Trigonal MgCd2HgSe4 from first principles

This crystal was modelled from MgCd2HgS4 (P3m1; itself made from CdS by substitution) by replacing S by Se.

We optimised the atoms and lattice with plane-wave r2SCAN in our DFT code, keeping the symmetry. We then ran the hybrid HSE06 (VASP) on the result.

Computing times, on virtual CPUs of a shared AMD EPYC server
Method | k-points | One run
r2SCAN (our DFT code) | 7×7×2 | 52 s on 1 CPU
r2SCAN+D3(BJ) (our DFT code) | 7×7×2 | 62 s on 1 CPU
r2SCAN-L (VASP) | 7×7×2 | not given
HSE06 (VASP) | 4×4×1 | not given
HISS+SOC (our DFT code) | 5×5×2 | 3.2 min on 8 CPUs
One run is the wall time to compute the 8-atom cell from scratch, at fixed geometry with those k-points, plus any analysis of its bands, orbitals and charges, which differs between methods. Semilocal runs correct the energies, forces and stresses of HISS+SOC (our DFT code) for a coarse k-mesh, and a single run's time leaves them out.

Spin-orbit coupling is left out of the properties listed below, though the crystal holds Hg. For the thermal conductivity, force constants were fitted to randomly displaced supercells, with k-meshes of their own, for the phonons' Boltzmann equation with three-phonon, four-phonon and isotope scattering. The crystal is perfect, ordered and at its 0 K volume, and conduction and scattering by electrons are left out. With r2SCAN or PBEsol, half of about 90 measured crystals came within a fifth and nine in ten within a factor of 2, not counting the softest and most anharmonic, for which no value is given. Heat that tunnels between modes is added, by Wigner's formula. A random alloy can conduct several times less than an ordered one, and tens of times less if its masses differ widely. A learned potential lacks long-range dipole forces, and is typically 10 to 25% from DFT.

Method | Band gap (eV) | Formation energy (eV/atom) | Volume per atom (Å³) | Mean lattice thermal conductivity at 300 K (W/(m K))
r2SCAN | 0.71 | −0.807 | 28.40 | 2.15
HSE06 | 1.18 | n/a | n/a | n/a

In r2SCAN the gap is direct; the valence edge is mainly Se p; the conduction edge is mainly Hg s, Cd s and Se s. PBEsol in our DFT code disagrees on the band gap, giving 0.26 eV. The machine-learned potential PET-MAD-S 1.6+D3(BJ) disagrees on the mean lattice thermal conductivity at 300 K, giving 1.60 W/(m K).

At 0 K, r2SCAN finds no imaginary vibration at the zone centre.

The crystal is trigonal (P3m1). Its primitive cell in POSCAR format:
MgCd2HgSe4
1.0
4.3203 0 0
-2.1602 3.7415 0
0 0 14.057
Mg Se Cd Hg
1 4 2 1
Direct
0 0 0.2481
0 0 0.4318
0.6667 0.3333 0.1949
0 0 0.9419
0.6667 0.3333 0.6851
0.6667 0.3333 0.0053
0.6667 0.3333 0.4956
0 0 0.7514